Computed properties of BaNi2Si (P63/mmc)

The starting structure is a calculated one from the Alexandria database (agm002187788).

r2SCAN: meta-GGA DFT (our DFT code), gave the structure
HSE06: hybrid DFT (our DFT code), at the r2SCAN geometry
PBEsol: plane-wave DFT (our DFT code), relaxed for itself
SevenNet-l3i5: machine-learned potential, relaxed for itself

Computing times, on virtual CPUs of a shared AMD EPYC server
Method | k-points | One run
r2SCAN (our DFT code) | 10×10×3 | 44 s on 1 CPU
r2SCAN (VASP) | 10×10×3 | not given
PBEsol (our DFT code) | 10×10×3 | 24 s on 1 CPU
r2SCAN+rVV10 (our DFT code) | 10×10×3 | 26 s on 1 CPU
OFR2 (VASP) | 10×10×3 | not given
HSE06 (our DFT code) | 10×10×3 | 30 s on 8 CPUs
HSE12 (our DFT code) | 10×10×3 | 33 s on 8 CPUs
SevenNet-l3i5 | n/a | under 1 s on 1 CPU
One run is the wall time to compute the 8-atom cell from scratch, at fixed geometry with those k-points, plus any analysis of its bands, orbitals and charges, which differs between methods.

The properties listed below are for a state with no moment on Ni. HSE06 tends to make a metal's bands too wide and its moments too large, so a GGA is often nearer to measurement. The density of states is a broadened average over interpolated bands, and can be 20% or more from the value at the Fermi level itself.

data_BaNi2Si
_symmetry_space_group_name_H-M 'P63/mmc'
_symmetry_Int_Tables_number 194
_cell_length_a 4.043
_cell_length_b 4.043
_cell_length_c 11.144
_cell_angle_alpha 90
_cell_angle_beta 90
_cell_angle_gamma 120
loop_
_atom_site_label
_atom_site_fract_x
_atom_site_fract_y
_atom_site_fract_z
Si1 0 0 0
Ni1 0.6667 0.3333 0.0293
Ba1 0.3333 0.6667 0.25

At 0 K, PBEsol finds no imaginary vibration at the zone centre.

Property | r2SCAN | HSE06 | PBEsol | SevenNet-l3i5
Formation energy (eV/atom) | −0.438 | n/a | −0.463 | −0.498
Volume per atom (Å³) | 19.72 | n/a | 19.20 | 20.13
Bulk modulus (GPa) | n/a | n/a | 80 | 73
Density of states at E_F (states/eV per atom) | 0.70 | 0.57 | 0.76 | n/a
Shear modulus (GPa) | n/a | n/a | 30 | 27
Debye temperature from elasticity (K) | n/a | n/a | 275 | 262
Highest phonon at Γ (cm⁻¹) | n/a | n/a | 365 | 368

It has no band gap in r2SCAN. It has none in HSE06 or HSE12 either.

A sample of this composition has been made, with a cell that fits Pmmn (Braun et al., 2019).